Relaxed structures: Ti4AuInC2

In Ti4AuInC2, one In atom in 4 was replaced by Al or Pb. All runs used one cell of 32 atoms, in which the atoms and the lattice relaxed.

Ti4AuInC2 (P-6m2), relaxed in r2SCAN+SOC:
{"group": "P-6m2", "cell": {"a": 3.098, "c": 13.848}, "sites": [["Au", "1a", 0, 0, 0], ["C", "2i", "2/3", "1/3", 0.2438], ["In", "1d", "1/3", "2/3", 0.5], ["Ti", "2g", 0, 0, 0.3247], ["Ti", "2h", "1/3", "2/3", 0.1599]]}

Ti4AuInC2 (P-6m2), relaxed in HSE06:
{"group": "P-6m2", "cell": {"a": 3.078, "c": 13.906}, "sites": [["Au", "1a", 0, 0, 0], ["C", "2i", "2/3", "1/3", 0.245], ["In", "1d", "1/3", "2/3", 0.5], ["Ti", "2g", 0, 0, 0.3251], ["Ti", "2h", "1/3", "2/3", 0.1622]]}

Al substituting for In in Ti4AuInC2 (P-6m2), 1 in 4, relaxed in r2SCAN:
{"group": "P-6m2", "cell": {"a": 6.176, "c": 13.836}, "sites": [["Al", "1b", 0, 0, 0.5], ["Au", "1c", "1/3", "2/3", 0], ["Au", "3j", 0.3341, 0.1671, 0], ["C", "2i", "2/3", "1/3", 0.2464], ["C", "6n", 0.1665, 0.3331, 0.245], ["In", "3k", 0.0001, 0.5, 0.5], ["Ti", "2g", 0, 0, 0.1612], ["Ti", "2h", "1/3", "2/3", 0.3259], ["Ti", "6n", 0.3305, 0.1652, 0.3273], ["Ti", "6n", 0.5006, 0.0011, 0.1619]]}

Al substituting for In in Ti4AuInC2 (P-6m2), 1 in 4, relaxed in PBEsol:
{"group": "P-6m2", "cell": {"a": 6.12, "c": 13.761}, "sites": [["Al", "1b", 0, 0, 0.5], ["Au", "1c", "1/3", "2/3", 0], ["Au", "3j", 0.334, 0.167, 0], ["C", "2i", "2/3", "1/3", 0.2465], ["C", "6n", 0.1665, 0.3331, 0.2452], ["In", "3k", 0.5001, 0.0003, 0.5], ["Ti", "2g", 0, 0, 0.1616], ["Ti", "2h", "1/3", "2/3", 0.3263], ["Ti", "6n", 0.3307, 0.1653, 0.3275], ["Ti", "6n", 0.5005, 0.0009, 0.1622]]}

Al substituting for In in Ti4AuInC2 (P-6m2), 1 in 4, relaxed in r2SCAN+SOC:
{"group": "P-6m2", "cell": {"a": 6.174, "c": 13.81}, "sites": [["Al", "1b", 0, 0, 0.5], ["Au", "1c", "1/3", "2/3", 0], ["Au", "3j", 0.3341, 0.1671, 0], ["C", "2i", "2/3", "1/3", 0.246], ["C", "6n", 0.1665, 0.3331, 0.2447], ["In", "3k", 0.0001, 0.5, 0.5], ["Ti", "2g", 0, 0, 0.1604], ["Ti", "2h", "1/3", "2/3", 0.3257], ["Ti", "6n", 0.3305, 0.1652, 0.327], ["Ti", "6n", 0.5005, 0.001, 0.161]]}

Al substituting for In in Ti4AuInC2 (P-6m2), 1 in 4, relaxed in HSE06:
{"group": "P-6m2", "cell": {"a": 6.136, "c": 13.858}, "sites": [["Al", "1b", 0, 0, 0.5], ["Au", "1c", "1/3", "2/3", 0], ["Au", "3j", 0.3341, 0.1671, 0], ["C", "2i", "2/3", "1/3", 0.2473], ["C", "6n", 0.1665, 0.333, 0.2458], ["In", "3k", 0.5001, 0.0002, 0.5], ["Ti", "2g", 0, 0, 0.1625], ["Ti", "2h", "1/3", "2/3", 0.3261], ["Ti", "6n", 0.3303, 0.1651, 0.3274], ["Ti", "6n", 0.5007, 0.0014, 0.1632]]}

Pb substituting for In in Ti4AuInC2 (P-6m2), 1 in 4, relaxed in r2SCAN:
{"group": "P-6m2", "cell": {"a": 6.217, "c": 13.845}, "sites": [["Au", "1c", "1/3", "2/3", 0], ["Au", "3j", 0.3325, 0.1662, 0], ["C", "2i", "2/3", "1/3", 0.2433], ["C", "6n", 0.1666, 0.3331, 0.2445], ["In", "3k", 0.0002, 0.5001, 0.5], ["Pb", "1b", 0, 0, 0.5], ["Ti", "2g", 0, 0, 0.1613], ["Ti", "2h", "1/3", "2/3", 0.3251], ["Ti", "6n", 0.0003, 0.5002, 0.1607], ["Ti", "6n", 0.3358, 0.1679, 0.3249]]}

Pb substituting for In in Ti4AuInC2 (P-6m2), 1 in 4, relaxed in PBEsol:
{"group": "P-6m2", "cell": {"a": 6.159, "c": 13.77}, "sites": [["Au", "1c", "1/3", "2/3", 0], ["Au", "3j", 0.3327, 0.1664, 0], ["C", "2i", "2/3", "1/3", 0.2435], ["C", "6n", 0.1666, 0.3332, 0.2446], ["In", "3k", 0.0001, 0.5, 0.5], ["Pb", "1b", 0, 0, 0.5], ["Ti", "2g", 0, 0, 0.1615], ["Ti", "2h", "1/3", "2/3", 0.3255], ["Ti", "6n", 0.0003, 0.5002, 0.1611], ["Ti", "6n", 0.3355, 0.1677, 0.3252]]}

Pb substituting for In in Ti4AuInC2 (P-6m2), 1 in 4, relaxed in r2SCAN+SOC:
{"group": "P-6m2", "cell": {"a": 6.215, "c": 13.813}, "sites": [["Au", "1c", "1/3", "2/3", 0], ["Au", "3j", 0.3325, 0.1662, 0], ["C", "2i", "2/3", "1/3", 0.2431], ["C", "6n", 0.1666, 0.3331, 0.2442], ["In", "3k", 0.0004, 0.5002, 0.5], ["Pb", "1b", 0, 0, 0.5], ["Ti", "2g", 0, 0, 0.1605], ["Ti", "2h", "1/3", "2/3", 0.3249], ["Ti", "6n", 0.0002, 0.5001, 0.1599], ["Ti", "6n", 0.3357, 0.1678, 0.3248]]}

Pb substituting for In in Ti4AuInC2 (P-6m2), 1 in 4, relaxed in HSE06:
{"group": "P-6m2", "cell": {"a": 6.173, "c": 13.879}, "sites": [["Au", "1c", "1/3", "2/3", 0], ["Au", "3j", 0.3326, 0.1663, 0], ["C", "2i", "2/3", "1/3", 0.2442], ["C", "6n", 0.1666, 0.3332, 0.2453], ["In", "3k", 0.0002, 0.5001, 0.5], ["Pb", "1b", 0, 0, 0.5], ["Ti", "2g", 0, 0, 0.1627], ["Ti", "2h", "1/3", "2/3", 0.3253], ["Ti", "6n", 0.0002, 0.5001, 0.1622], ["Ti", "6n", 0.3357, 0.1679, 0.3251]]}
